Magnetic moments of Ni4Zr2Si4Ge (Ibam)

The starting structure is that of Cr4Hf2Si5 (Ibam), with Cr replaced by Ni, the Si on one of its sites replaced by Ge, and Hf replaced by Zr.

Method
VASP relaxed the atoms and the lattice in PBE, with PBE PAW potentials (Si, Ni_pv, Ge_d, Zr_sv), a 520 eV cutoff, Gaussian smearing of 0.1 eV and 5×5×5 k-points along the computed cell's own vectors. The spins are collinear and spin–orbit coupling is left out, so no moment has an orbital part. An atom's moment is the part within a sphere round it, so the atoms' moments needn't add up to the cell's.

Computing times, on virtual CPUs of a shared Intel Xeon server
Method | k-points | Work | Runs | Total CPU time
PBE (VASP) | 5×5×5 | 1 cell of 22 atoms, relaxed | 5 | 6.3 h
A total includes any relaxation, mostly from another method's geometry, and further runs for band edges, spin states, other properties or references, whose cells and meshes can differ.

A machine-learned potential finds that the relaxed structure, once disturbed, distorts and gains about 63 meV per atom or more. The PBE formation energy is against the pure elements, each relaxed by the same method, and has no fitted corrections. In a test on known compounds, such values lay typically 0.05 eV per atom from measured enthalpies, and over 0.18 in one case of ten. It doesn't show whether the crystal is stable against other compounds.

Results
Property | Method and value
Net spin moment of the 22-atom cell | PBE gives 0.00 μB
Formation energy | PBE gives −0.524 eV/atom
Volume | PBE gives 14.00 Å³ per atom

In PBE the state given has no atom with a moment of 0.1 μB or more, and no gap or one of under 0.1 eV. Its spins started with sizes of 1.5 μB on Ni. The crystal was first relaxed from a start with parallel spins, and two other patterns of signs were then tried at that geometry. Both ended with much the same moments as the first. An order that wasn't tried may lie lower. The relaxation kept the symmetry of the atoms and their starting spins. Any distortions of under 0.02 Å were then averaged out.

Structure
The crystal is orthorhombic, Ibam (No. 72), with a = 7.471 Å, b = 15.653 Å, c = 5.267 Å. These and the sites are of the conventional cell, and the computed one has 22 atoms.

Element | Site | Position | Spin moment in PBE (μB)
Si | 8j | 0.2089, 0.2921, 0 | 0.00
Si | 8j | 0.0631, 0.0702, 0 | 0.00
Ni | 8g | 0, 0.1947, 1/4 | 0.00
Ni | 8j | 0.2552, 0.4435, 0 | 0.00
Ge | 4b | 0, 1/2, 1/4 | 0.00
Zr | 8j | 0.3763, 0.1428, 0 | 0.00